Relaxed structures: PtCu

The amount of Co in PtCu was varied, by putting it in place of one Cu atom (site 2 of 3) in cells of 24 and 12 atoms. In each cell the atoms and the lattice relaxed.

PtCu (P3m1), relaxed in LDA (VASP):
{"group": "P3m1", "cell": {"a": 2.677, "c": 12.71}, "sites": [["Cu", "1a", 0, 0, 0.0059], ["Cu", "1a", 0, 0, 0.4884], ["Cu", "1c", "2/3", "1/3", 0.3387], ["Pt", "1b", "1/3", "2/3", 0.1724], ["Pt", "1b", "1/3", "2/3", 0.653], ["Pt", "1c", "2/3", "1/3", 0.8417]]}

Co substituting for Cu (site 2 of 3) in PtCu (P3m1), 8.33% Co, spin-polarized, relaxed in LDA (VASP):
{"group": "P3m1", "cell": {"a": 5.355, "c": 12.684}, "sites": [["Co", "1a", 0, 0, 0.3359], ["Cu", "1c", "2/3", "1/3", 0.0059], ["Cu", "1c", "2/3", "1/3", 0.4889], ["Cu", "3d", 0.0005, 0.5003, 0.3393], ["Cu", "3d", 0.1645, 0.329, 0.4877], ["Cu", "3d", 0.1667, 0.3333, 0.0061], ["Pt", "1a", 0, 0, 0.8418], ["Pt", "1b", "1/3", "2/3", 0.1721], ["Pt", "1b", "1/3", "2/3", 0.6517], ["Pt", "3d", 0.0003, 0.5001, 0.8414], ["Pt", "3d", 0.3332, 0.1666, 0.1733], ["Pt", "3d", 0.3332, 0.1666, 0.6536]]}

Co substituting for Cu (site 2 of 3) in PtCu (P3m1), 16.7% Co, spin-polarized, relaxed in LDA (VASP):
12
Lattice="2.6706 0 0 -1.3353 2.3128 0 0 0 25.4489" pbc="T T T"
Cu 0 0 0.096
Pt 0 1.542 2.228
Co 1.335 0.771 4.282
Cu 0 0 6.186
Pt 0 1.542 8.291
Pt 1.335 0.771 10.7
Cu 0 0 12.795
Pt 0 1.542 14.916
Cu 1.335 0.771 17.036
Cu 0 0 18.943
Pt 0 1.542 21.045
Pt 1.335 0.771 23.451

Co substituting for Cu (site 2 of 3) in PtCu (P3m1), 16.7% Co, spin-polarized, relaxed in r2SCAN (GPAW):
12
Lattice="2.7043 0 0 -1.3522 2.342 0 0 0 25.9665" pbc="T T T"
Cu 0 0 0.065
Pt 0 1.561 2.236
Co 1.352 0.781 4.364
Cu 0 0 6.349
Pt 0 1.561 8.492
Pt 1.352 0.781 10.944
Cu 0 0 13.069
Pt 0 1.561 15.222
Cu 1.352 0.781 17.377
Cu 0 0 19.327
Pt 0 1.561 21.458
Pt 1.352 0.781 23.911
